Relaxed structures: RbCl

In RbCl, a fraction x of the Cl atoms was replaced by Br. Every composition used one cell of 8 atoms with 4 of these sites, and the atoms and the lattice relaxed.

RbCl (Fm-3m), relaxed in revPBE+D3(BJ) (CP2K):
{"group": "Fm-3m", "cell": {"a": 6.69}, "sites": [["Cl", "4b", 0, 0, 0.5], ["Rb", "4a", 0, 0, 0]]}

Rb2BrCl (P4/mmm), relaxed in PBEsol (VASP):
{"group": "P4/mmm", "cell": {"a": 4.743, "c": 6.708}, "sites": [["Br", "1b", 0, 0, 0.5], ["Cl", "1c", 0.5, 0.5, 0], ["Rb", "1a", 0, 0, 0], ["Rb", "1d", 0.5, 0.5, 0.5]]}

Rb2BrCl (P4/mmm), relaxed in revPBE+D3(BJ) (CP2K):
{"group": "P4/mmm", "cell": {"a": 4.845, "c": 6.854}, "sites": [["Br", "1b", 0, 0, 0.5], ["Cl", "1c", 0.5, 0.5, 0], ["Rb", "1a", 0, 0, 0], ["Rb", "1d", 0.5, 0.5, 0.5]]}

Rb4Br3Cl (Pm-3m), relaxed in PBEsol (VASP):
{"group": "Pm-3m", "cell": {"a": 6.78}, "sites": [["Br", "3c", 0, 0.5, 0.5], ["Cl", "1a", 0, 0, 0], ["Rb", "1b", 0.5, 0.5, 0.5], ["Rb", "3d", 0, 0, 0.5]]}

RbBr (Fm-3m), relaxed in revPBE+D3(BJ) (CP2K):
{"group": "Fm-3m", "cell": {"a": 6.992}, "sites": [["Br", "4b", 0, 0, 0.5], ["Rb", "4a", 0, 0, 0]]}
